Relaxed structures: PbMg2Cl6

Shear strain was applied to PbMg2Cl6 between [1-100] and [11-20]. The strain is the decrease of the right angle between them, in hundredths of a radian. Indices refer to the conventional cell of the ordered crystal (P-31m). Only the atoms relaxed in the strained cells.

PbMg2Cl6 (P-31m), relaxed in BEEF-vdW (VASP):
{"group": "P-31m", "cell": {"a": 6.59, "c": 6.299}, "sites": [["Cl", "6k", 0, 0.3652, 0.2747], ["Mg", "2d", "1/3", "2/3", 0.5], ["Pb", "1a", 0, 0, 0]]}

PbMg2Cl6 (P-31m), relaxed in LAK (VASP):
{"group": "P-31m", "cell": {"a": 6.503, "c": 6.211}, "sites": [["Cl", "6k", 0, 0.3676, 0.2728], ["Mg", "2d", "1/3", "2/3", 0.5], ["Pb", "1a", 0, 0, 0]]}

PbMg2Cl6 (P-31m), +1.12% shear strain between [1-100] and [11-20], relaxed in HSE06 (VASP):
{"group": "P-1", "cell": {"a": 6.254, "b": 6.464, "c": 6.495, "alpha": 119.52, "beta": 90.0, "gamma": 90.0}, "sites": [["Cl", "2i", 0.2749, 0.3637, 0.3641], ["Cl", "2i", 0.2753, 0.9991, 0.6356], ["Cl", "2i", 0.2757, 0.6357, 0.9996], ["Mg", "2i", 0.5, 0.6667, 0.333], ["Pb", "1a", 0, 0, 0]]}

PbMg2Cl6 (P-31m), +1.12% shear strain between [1-100] and [11-20], relaxed in PBEsol (GPAW):
{"group": "P-1", "cell": {"a": 6.134, "b": 6.423, "c": 6.455, "alpha": 119.52, "beta": 90.0, "gamma": 90.0}, "sites": [["Cl", "2i", 0.2701, 0.3642, 0.3648], ["Cl", "2i", 0.2705, 0.9989, 0.6347], ["Cl", "2i", 0.2709, 0.6346, 0.9994], ["Mg", "2i", 0.5, 0.3333, 0.667], ["Pb", "1a", 0, 0, 0]]}

PbMg2Cl6 (P-31m), +1.12% shear strain between [1-100] and [11-20], relaxed in r2SCAN (VASP):
{"group": "P-1", "cell": {"a": 6.209, "b": 6.446, "c": 6.478, "alpha": 119.52, "beta": 90.0, "gamma": 90.0}, "sites": [["Cl", "2i", 0.2728, 0.3647, 0.3652], ["Cl", "2i", 0.2732, 0.999, 0.6344], ["Cl", "2i", 0.2736, 0.6344, 0.9995], ["Mg", "2i", 0.5, "1/3", 0.667], ["Pb", "1a", 0, 0, 0]]}

PbMg2Cl6 (P-31m), +1.12% shear strain between [1-100] and [11-20], relaxed in BEEF-vdW (VASP):
{"group": "P-1", "cell": {"a": 6.299, "b": 6.559, "c": 6.591, "alpha": 119.52, "beta": 90.0, "gamma": 90.0}, "sites": [["Cl", "2i", 0.2743, 0.365, 0.3654], ["Cl", "2i", 0.2747, 0.9993, 0.6345], ["Cl", "2i", 0.2751, 0.6346, 0.9996], ["Mg", "2i", 0.5, 0.3333, 0.6669], ["Pb", "1a", 0, 0, 0]]}

PbMg2Cl6 (P-31m), +2.25% shear strain between [1-100] and [11-20], relaxed in HSE06 (VASP):
{"group": "P-1", "cell": {"a": 6.254, "b": 6.432, "c": 6.495, "alpha": 119.03, "beta": 90.0, "gamma": 90.0}, "sites": [["Cl", "2i", 0.2745, 0.3634, 0.3643], ["Cl", "2i", 0.2754, 0.9983, 0.6353], ["Cl", "2i", 0.2761, 0.6353, 0.9991], ["Mg", "2i", 0.5, 0.3333, 0.6673], ["Pb", "1a", 0, 0, 0]]}

PbMg2Cl6 (P-31m), +2.25% shear strain between [1-100] and [11-20], relaxed in PBEsol (GPAW):
{"group": "P-1", "cell": {"a": 6.134, "b": 6.392, "c": 6.455, "alpha": 119.03, "beta": 90.0, "gamma": 90.0}, "sites": [["Cl", "2i", 0.2697, 0.3636, 0.3648], ["Cl", "2i", 0.2706, 0.9978, 0.6342], ["Cl", "2i", 0.2712, 0.6339, 0.9989], ["Mg", "2i", 0.5, 0.6667, 0.3327], ["Pb", "1a", 0, 0, 0]]}

PbMg2Cl6 (P-31m), +2.25% shear strain between [1-100] and [11-20], relaxed in r2SCAN (VASP):
{"group": "P-1", "cell": {"a": 6.209, "b": 6.415, "c": 6.478, "alpha": 119.03, "beta": 90.0, "gamma": 90.0}, "sites": [["Cl", "2i", 0.2724, 0.3643, 0.3653], ["Cl", "2i", 0.2733, 0.998, 0.634], ["Cl", "2i", 0.274, 0.6339, 0.999], ["Mg", "2i", 0.5, 0.3333, 0.6673], ["Pb", "1a", 0, 0, 0]]}

PbMg2Cl6 (P-31m), +2.25% shear strain between [1-100] and [11-20], relaxed in BEEF-vdW (VASP):
{"group": "P-1", "cell": {"a": 6.299, "b": 6.526, "c": 6.591, "alpha": 119.03, "beta": 90.0, "gamma": 90.0}, "sites": [["Cl", "2i", 0.2738, 0.3649, 0.3656], ["Cl", "2i", 0.2747, 0.9986, 0.6342], ["Cl", "2i", 0.2756, 0.6344, 0.9993], ["Mg", "2i", 0.5, 0.6667, 0.3328], ["Pb", "1a", 0, 0, 0]]}

PbMg2Cl6 (P-31m), +3.38% shear strain between [1-100] and [11-20], relaxed in HSE06 (VASP):
{"group": "P-1", "cell": {"a": 6.254, "b": 6.4, "c": 6.496, "alpha": 118.54, "beta": 90.0, "gamma": 90.0}, "sites": [["Cl", "2i", 0.274, 0.3632, 0.3645], ["Cl", "2i", 0.2754, 0.9974, 0.635], ["Cl", "2i", 0.2764, 0.6349, 0.9987], ["Mg", "2i", 0.5, 0.3333, 0.6675], ["Pb", "1a", 0, 0, 0]]}

PbMg2Cl6 (P-31m), +3.38% shear strain between [1-100] and [11-20], relaxed in PBEsol (GPAW):
{"group": "P-1", "cell": {"a": 6.134, "b": 6.36, "c": 6.456, "alpha": 118.54, "beta": 90.0, "gamma": 90.0}, "sites": [["Cl", "2i", 0.2693, 0.3631, 0.3648], ["Cl", "2i", 0.2707, 0.9967, 0.6339], ["Cl", "2i", 0.2716, 0.6332, 0.9983], ["Mg", "2i", 0.5, 0.6667, 0.3323], ["Pb", "1a", 0, 0, 0]]}

PbMg2Cl6 (P-31m), +3.38% shear strain between [1-100] and [11-20], relaxed in r2SCAN (VASP):
{"group": "P-1", "cell": {"a": 6.209, "b": 6.383, "c": 6.479, "alpha": 118.54, "beta": 90.0, "gamma": 90.0}, "sites": [["Cl", "2i", 0.2719, 0.3639, 0.3655], ["Cl", "2i", 0.2734, 0.997, 0.6337], ["Cl", "2i", 0.2743, 0.6334, 0.9985], ["Mg", "2i", 0.5, 0.3333, 0.6676], ["Pb", "1a", 0, 0, 0]]}

PbMg2Cl6 (P-31m), +3.38% shear strain between [1-100] and [11-20], relaxed in LDA (VASP):
{"group": "P-1", "cell": {"a": 6.025, "b": 6.286, "c": 6.38, "alpha": 118.54, "beta": 90.0, "gamma": 90.0}, "sites": [["Cl", "2i", 0.2667, 0.3654, 0.3673], ["Cl", "2i", 0.268, 0.9963, 0.6309], ["Cl", "2i", 0.2689, 0.6299, 0.9981], ["Mg", "2i", 0.5, 0.3333, 0.6677], ["Pb", "1a", 0, 0, 0]]}

PbMg2Cl6 (P-31m), +3.38% shear strain between [1-100] and [11-20], relaxed in BEEF-vdW (VASP):
{"group": "P-1", "cell": {"a": 6.299, "b": 6.494, "c": 6.592, "alpha": 118.54, "beta": 90.0, "gamma": 90.0}, "sites": [["Cl", "2i", 0.2733, 0.3648, 0.3659], ["Cl", "2i", 0.2748, 0.9978, 0.634], ["Cl", "2i", 0.276, 0.6342, 0.9989], ["Mg", "2i", 0.5, 0.6668, 0.3325], ["Pb", "1a", 0, 0, 0]]}

PbMg2Cl6 (P-31m), +3.38% shear strain between [1-100] and [11-20], relaxed in LAK (VASP):
{"group": "P-1", "cell": {"a": 6.211, "b": 6.408, "c": 6.504, "alpha": 118.54, "beta": 90.0, "gamma": 90.0}, "sites": [["Cl", "2i", 0.2717, 0.3662, 0.3677], ["Cl", "2i", 0.273, 0.9971, 0.6313], ["Cl", "2i", 0.2738, 0.6309, 0.9985], ["Mg", "2i", 0.5, 0.6667, 0.3323], ["Pb", "1a", 0, 0, 0]]}
